Relaxed structures: TaMoO4

Films of TaMoO4 with (001) faces were cut to different thicknesses. Each has the bulk's composition, and bare surfaces. Indices refer to the conventional cell of the ordered crystal (P21/c). On the tetragonal axes of the simpler crystal in which Mo and Ta aren't told apart, (001) is of the type {100}. The in-plane lattice was held at the bulk's, and all atoms relaxed.

TaMoO4 (P21/c), relaxed in PBE (VASP):
{"group": "P2_1/c", "cell": {"a": 5.672, "b": 4.958, "c": 5.713, "beta": 119.83}, "sites": [["Mo", "2b", 0.5, 0, 0], ["O", "4e", 0.141, 0.7138, 0.2876], ["O", "4e", 0.3578, 0.2138, 0.2154], ["Ta", "2a", 0, 0, 0]]}

The (001) surface of TaMoO4 (P21/c), 5.0 Å film, relaxed in PBE (VASP):
12
Lattice="5.675 0 0 0 4.9579 0 0 0 17.6113" pbc="T T F"
O 3.017 2.034 6.603
O 0.123 3.191 6.594
Mo 1.61 2.624 7.679
Ta 4.314 2.918 7.795
O 4.053 4.749 8.327
O 0.019 1.837 8.828
O 1.392 4.316 8.784
O 3.033 2.27 9.284
Ta 2.771 0.439 9.816
Mo 5.475 0.145 9.933
O 1.287 0.712 11.017
O 4.068 4.513 11.008

The (001) surface of TaMoO4 (P21/c), 7.4 Å film, relaxed in PBE (VASP):
18
Lattice="5.675 0 0 0 4.9579 0 0 0 20.0887" pbc="T T F"
O 2.825 2.374 6.229
O 5.67 3.336 6.634
Mo 1.493 2.526 7.567
Ta 4.211 2.519 7.613
O 0.008 1.383 8.485
O 2.848 1.295 8.553
O 1.428 3.83 9.003
O 4.223 3.858 9.005
Ta 2.832 0 10.044
Mo 5.669 0 10.044
O 1.441 1.1 11.084
O 4.236 1.128 11.085
O 2.816 3.663 11.535
O 5.656 3.575 11.604
Ta 1.453 2.439 12.476
Mo 4.171 2.432 12.521
O 5.668 1.622 13.455
O 2.839 2.584 13.86

The (001) surface of TaMoO4 (P21/c), 9.9 Å film, relaxed in PBE (VASP):
24
Lattice="5.675 0 0 0 4.9579 0 0 0 22.5661" pbc="T T F"
O 2.899 2.542 6.242
O 0 3.463 6.652
Mo 1.517 2.633 7.528
Ta 4.236 2.681 7.691
O 0.026 1.487 8.446
O 2.867 1.404 8.525
O 1.421 3.906 8.959
O 4.217 4.051 9.046
Ta 2.667 0.158 10.039
Mo 0.075 0.068 10.072
O 1.366 1.236 11.112
O 4.224 1.16 11.054
O 0.019 3.639 11.512
O 2.876 3.715 11.454
Mo 4.167 2.547 12.494
Ta 1.575 2.637 12.527
O 0.025 1.572 13.52
O 2.821 1.428 13.607
O 1.376 3.883 14.041
O 4.216 3.966 14.12
Ta 0.006 0.202 14.875
Mo 2.725 0.155 15.038
O 4.242 0.984 15.914
O 1.343 0.063 16.324
